Relaxed structures: CsH

In CsH, a fraction x of the Cs atoms was replaced by Rb. Every composition used one cell of 8 atoms with 4 of these sites, and the atoms and the lattice relaxed.

CsH (Fm-3m), relaxed in r2SCAN (GPAW):
{"group": "Fm-3m", "cell": {"a": 6.366}, "sites": [["Cs", "4a", 0, 0, 0], ["H", "4b", 0, 0, 0.5]]}

CsH (Fm-3m), relaxed in PBE+D4 (CP2K):
{"group": "Fm-3m", "cell": {"a": 6.317}, "sites": [["Cs", "4a", 0, 0, 0], ["H", "4b", 0, 0, 0.5]]}

Cs3RbH4 (Pm-3m), relaxed in r2SCAN (GPAW):
{"group": "Pm-3m", "cell": {"a": 6.287}, "sites": [["Cs", "3c", 0, 0.5, 0.5], ["H", "1b", 0.5, 0.5, 0.5], ["H", "3d", 0, 0, 0.5], ["Rb", "1a", 0, 0, 0]]}

Cs3RbH4 (Pm-3m), relaxed in PBE+D4 (CP2K):
{"group": "Pm-3m", "cell": {"a": 6.246}, "sites": [["Cs", "3c", 0, 0.5, 0.5], ["H", "1b", 0.5, 0.5, 0.5], ["H", "3d", 0, 0, 0.5], ["Rb", "1a", 0, 0, 0]]}

CsRbH2 (P4/mmm), relaxed in PBEsol (VASP):
{"group": "P4/mmm", "cell": {"a": 4.324, "c": 6.132}, "sites": [["Cs", "1a", 0, 0, 0], ["H", "1b", 0, 0, 0.5], ["H", "1c", 0.5, 0.5, 0], ["Rb", "1d", 0.5, 0.5, 0.5]]}

CsRbH2 (P4/mmm), relaxed in LDA (Quantum ESPRESSO):
{"group": "P4/mmm", "cell": {"a": 4.213, "c": 5.98}, "sites": [["Cs", "1a", 0, 0, 0], ["H", "1b", 0, 0, 0.5], ["H", "1c", 0.5, 0.5, 0], ["Rb", "1d", 0.5, 0.5, 0.5]]}

CsRbH2 (P4/mmm), relaxed in r2SCAN (GPAW):
{"group": "P4/mmm", "cell": {"a": 4.379, "c": 6.21}, "sites": [["Cs", "1a", 0, 0, 0], ["H", "1b", 0, 0, 0.5], ["H", "1c", 0.5, 0.5, 0], ["Rb", "1d", 0.5, 0.5, 0.5]]}

CsRbH2 (P4/mmm), relaxed in PBE+D4 (CP2K):
{"group": "P4/mmm", "cell": {"a": 4.357, "c": 6.174}, "sites": [["Cs", "1a", 0, 0, 0], ["H", "1b", 0, 0, 0.5], ["H", "1c", 0.5, 0.5, 0], ["Rb", "1d", 0.5, 0.5, 0.5]]}

CsRb3H4 (Pm-3m), relaxed in r2SCAN (GPAW):
{"group": "Pm-3m", "cell": {"a": 6.097}, "sites": [["Cs", "1a", 0, 0, 0], ["H", "1b", 0.5, 0.5, 0.5], ["H", "3d", 0, 0, 0.5], ["Rb", "3c", 0, 0.5, 0.5]]}

CsRb3H4 (Pm-3m), relaxed in PBE+D4 (CP2K):
{"group": "Pm-3m", "cell": {"a": 6.075}, "sites": [["Cs", "1a", 0, 0, 0], ["H", "1b", 0.5, 0.5, 0.5], ["H", "3d", 0, 0, 0.5], ["Rb", "3c", 0, 0.5, 0.5]]}

RbH (Fm-3m), relaxed in r2SCAN (GPAW):
{"group": "Fm-3m", "cell": {"a": 5.979}, "sites": [["H", "4b", 0, 0, 0.5], ["Rb", "4a", 0, 0, 0]]}

RbH (Fm-3m), relaxed in PBE+D4 (CP2K):
{"group": "Fm-3m", "cell": {"a": 5.969}, "sites": [["H", "4b", 0, 0, 0.5], ["Rb", "4a", 0, 0, 0]]}
